Relaxed structures: Ca2RuZn3

One point defect at a time was put into Ca2RuZn3: Ca-on-Ru antisite; H interstitial. The perfect cell has 24 atoms. Its lattice was held, and the atoms relaxed.

Ca2RuZn3 (R-3m), relaxed in r2SCAN+D3(BJ)-ATM:
{"group": "R-3m", "cell": {"a": 5.407, "c": 13.028}, "sites": [["Ca", "6c", 0, 0, 0.3722], ["Ru", "3a", 0, 0, 0], ["Zn", "9d", 0, 0.5, 0.5]]}

A neutral Ca-on-Ru antisite in Ca2RuZn3 (R-3m), 24-atom cell, relaxed in r2SCAN:
{"group": "R-3m", "cell": {"a": 10.872, "c": 13.069}, "sites": [["Ca", "3a", 0, 0, 0], ["Ca", "6c", 0, 0, 0.3733], ["Ca", "18h", 0.0156, 0.5078, 0.3743], ["Ru", "9e", 0, 0.5, 0], ["Zn", "18g", 0, 0.2489, 0.5], ["Zn", "18h", 0.0903, 0.1806, 0.1735]]}

A neutral Ca-on-Ru antisite in Ca2RuZn3 (R-3m), 24-atom cell, relaxed in PBEsol:
{"group": "R-3m", "cell": {"a": 10.79, "c": 12.954}, "sites": [["Ca", "3a", 0, 0, 0], ["Ca", "6c", 0, 0, 0.3744], ["Ca", "18h", 0.0152, 0.5076, 0.374], ["Ru", "9e", 0, 0.5, 0], ["Zn", "18g", 0, 0.2494, 0.5], ["Zn", "18h", 0.0886, 0.1772, 0.1739]]}

A neutral Ca-on-Ru antisite in Ca2RuZn3 (R-3m), 24-atom cell, relaxed in r2SCAN+D3(BJ)-ATM:
{"group": "R-3m", "cell": {"a": 10.813, "c": 13.028}, "sites": [["Ca", "3a", 0, 0, 0], ["Ca", "6c", 0, 0, 0.3736], ["Ca", "18h", 0.0154, 0.5077, 0.3743], ["Ru", "9e", 0, 0.5, 0], ["Zn", "18g", 0, 0.249, 0.5], ["Zn", "18h", 0.0898, 0.1795, 0.1733]]}

A neutral H interstitial in Ca2RuZn3 (R-3m), 24-atom cell, relaxed in r2SCAN:
25
Lattice="-5.4362 3.1386 -4.3565 5.4362 3.1386 -4.3565 0 -6.2772 -4.3565" pbc="T T T"
Zn 0.035 -1.54 -10.861
Zn -1.307 0.826 -10.861
Ca -2.67 -1.534 -9.198
Ca 2.789 -1.509 -9.18
Ca 0.031 3.175 -9.218
Ru -5.388 -3.091 -8.686
Ru -2.684 1.604 -8.684
Ru 0.067 -3.103 -8.613
Ca 0.057 0.033 -8.201
Zn -1.321 2.429 -6.638
Zn 0.052 -4.679 -6.478
Zn -4.038 -2.312 -6.516
Zn -1.328 -2.303 -6.489
Zn 1.427 -2.289 -6.505
Zn -2.69 0.03 -6.517
Zn 2.762 0.052 -6.499
Zn -4.051 2.391 -6.513
Zn 1.423 2.406 -6.521
H -1.015 2.079 -4.933
Ca 0.036 0.046 -4.843
Ru -2.669 -1.521 -4.335
Ca 0.055 -3.086 -3.836
Ca -2.761 1.586 -3.787
Ca 2.755 1.636 -3.834
Zn -1.314 -0.74 -2.155

A neutral H interstitial in Ca2RuZn3 (R-3m), 24-atom cell, relaxed in PBEsol:
25
Lattice="-5.3949 3.1148 -4.3179 5.3949 3.1148 -4.3179 0 -6.2295 -4.3179" pbc="T T T"
Zn 0.033 -1.521 -10.765
Zn -1.299 0.822 -10.767
Ca -2.65 -1.523 -9.115
Ca 2.77 -1.493 -9.101
Ca 0.029 3.155 -9.138
Ru -5.348 -3.067 -8.611
Ru 0.068 -3.074 -8.555
Ru -2.663 1.593 -8.613
Ca 0.055 0.04 -8.124
Zn -1.314 2.414 -6.573
Zn -4.005 -2.291 -6.456
Zn 1.411 -2.276 -6.453
Zn -2.663 0.039 -6.457
Zn -4.015 2.375 -6.455
Zn 1.405 2.388 -6.46
Zn 0.05 -4.636 -6.43
Zn -1.313 -2.287 -6.436
Zn 2.741 0.053 -6.444
H -0.999 2.027 -4.874
Ca 0.041 0.03 -4.799
Ru -2.65 -1.508 -4.295
Ca 0.056 -3.067 -3.797
Ca 2.733 1.624 -3.798
Ca -2.747 1.572 -3.746
Zn -1.304 -0.732 -2.135

A neutral H interstitial in Ca2RuZn3 (R-3m), 24-atom cell, relaxed in r2SCAN+D3(BJ)-ATM:
25
Lattice="-5.4067 3.1215 -4.3426 5.4067 3.1215 -4.3426 0 -6.2431 -4.3426" pbc="T T T"
Zn 0.035 -1.53 -10.826
Zn -1.3 0.822 -10.827
Ca -2.655 -1.528 -9.17
Ca 2.775 -1.5 -9.153
Ca 0.032 3.158 -9.191
Ru -5.358 -3.074 -8.659
Ru -2.669 1.595 -8.658
Ru 0.068 -3.085 -8.589
Ca 0.057 0.033 -8.173
Zn -1.311 2.417 -6.615
Zn 0.051 -4.652 -6.459
Zn -4.015 -2.299 -6.495
Zn -1.32 -2.291 -6.469
Zn 1.418 -2.278 -6.485
Zn -2.674 0.031 -6.496
Zn 2.747 0.052 -6.479
Zn -4.027 2.378 -6.493
Zn 1.414 2.392 -6.498
H -1.017 2.066 -4.917
Ca 0.036 0.044 -4.829
Ru -2.654 -1.513 -4.32
Ca 0.055 -3.07 -3.822
Ca -2.748 1.576 -3.77
Ca 2.74 1.627 -3.82
Zn -1.306 -0.736 -2.148
